Relaxed structures: RuCoAl2

Films of RuCoAl2 with (110) faces were cut to different thicknesses. Each has the bulk's composition, and bare surfaces. The in-plane lattice was held at the bulk's, and all atoms relaxed.

The (110) surface of RuCoAl2 (P4/mmm), 4.1 Å film, relaxed in PBEsol (Quantum ESPRESSO):
8
Lattice="5.8012 0 0 0 4.1149 0 0 0 15.0581" pbc="T T F"
Al 1.453 2.057 6.428
Al 4.348 2.057 6.428
Ru 0 0 6.491
Co 2.901 0 6.712
Co 2.901 2.057 8.346
Al 1.453 0 8.63
Al 4.348 0 8.63
Ru 0 2.057 8.567

The (110) surface of RuCoAl2 (P4/mmm), 8.2 Å film, relaxed in PBEsol (Quantum ESPRESSO):
16
Lattice="5.8012 0 0 0 4.1149 0 0 0 19.1742" pbc="T T F"
Ru 0 0 6.497
Al 1.512 2.057 6.47
Al 4.289 2.057 6.47
Co 2.901 0 6.634
Al 1.488 0 8.569
Al 4.313 0 8.569
Ru 0 2.057 8.554
Co 2.901 2.057 8.579
Ru 0 0 10.62
Co 2.901 0 10.595
Al 1.488 2.057 10.605
Al 4.313 2.057 10.605
Co 2.901 2.057 12.541
Al 1.512 0 12.704
Al 4.289 0 12.704
Ru 0 2.057 12.677
